Relaxed structures: Li2YScSe4

In Li2YScSe4, every Se atom was replaced by S or Te. Each began in the structure of Li2YScSe4, and the atoms and the lattice relaxed within its symmetry.

Li2YScSe4 (P2/m), relaxed in LDA (VASP):
{"group": "P2/m", "cell": {"a": 6.649, "b": 3.878, "c": 6.717, "beta": 109.64}, "sites": [["Li", "1a", 0, 0, 0], ["Li", "1f", 0, 0.5, 0.5], ["Sc", "1g", 0.5, 0, 0.5], ["Se", "2m", 0.2448, 0, 0.7367], ["Se", "2n", 0.2515, 0.5, 0.2617], ["Y", "1e", 0.5, 0.5, 0]]}

Li2YScS4 (P2/m), relaxed in LDA (VASP):
{"group": "P2/m", "cell": {"a": 6.325, "b": 3.724, "c": 6.452, "beta": 109.87}, "sites": [["Li", "1a", 0, 0, 0], ["Li", "1f", 0, 0.5, 0.5], ["S", "2m", 0.2468, 0, 0.7366], ["S", "2n", 0.2533, 0.5, 0.2625], ["Sc", "1g", 0.5, 0, 0.5], ["Y", "1e", 0.5, 0.5, 0]]}

Li2YScTe4 (P2/m), relaxed in LDA (VASP):
{"group": "P2/m", "cell": {"a": 7.194, "b": 4.151, "c": 7.224, "beta": 109.3}, "sites": [["Li", "1a", 0, 0, 0], ["Li", "1e", 0.5, 0.5, 0], ["Sc", "1g", 0.5, 0, 0.5], ["Te", "2m", 0.2627, 0, 0.7567], ["Te", "2n", 0.2608, 0.5, 0.2503], ["Y", "1f", 0, 0.5, 0.5]]}

Li2YScS4 (P2/m), held on the lattice of Li2YScSe4, relaxed in PBEsol (GPAW):
{"group": "P2/m", "cell": {"a": 6.745, "b": 3.914, "c": 6.78, "beta": 109.55}, "sites": [["Li", "1a", 0, 0, 0], ["Li", "1f", 0, 0.5, 0.5], ["S", "2m", 0.2664, 0, 0.7436], ["S", "2n", 0.2716, 0.5, 0.2683], ["Sc", "1g", 0.5, 0, 0.5], ["Y", "1e", 0.5, 0.5, 0]]}

Li2YScS4 (P2/m), held on the lattice of Li2YScSe4, relaxed in LDA (VASP):
{"group": "P2/m", "cell": {"a": 6.65, "b": 3.878, "c": 6.717, "beta": 109.64}, "sites": [["Li", "1a", 0, 0, 0], ["Li", "1f", 0, 0.5, 0.5], ["S", "2m", 0.2634, 0, 0.7422], ["S", "2n", 0.2691, 0.5, 0.2678], ["Sc", "1g", 0.5, 0, 0.5], ["Y", "1e", 0.5, 0.5, 0]]}

Li2YScS4 (P2/m), held on the lattice of Li2YScSe4, relaxed in r2SCAN (GPAW):
{"group": "P2/m", "cell": {"a": 6.846, "b": 3.963, "c": 6.866, "beta": 109.49}, "sites": [["Li", "1a", 0, 0, 0], ["Li", "1f", 0, 0.5, 0.5], ["S", "2m", 0.269, 0, 0.7448], ["S", "2n", 0.2738, 0.5, 0.2687], ["Sc", "1g", 0.5, 0, 0.5], ["Y", "1e", 0.5, 0.5, 0]]}
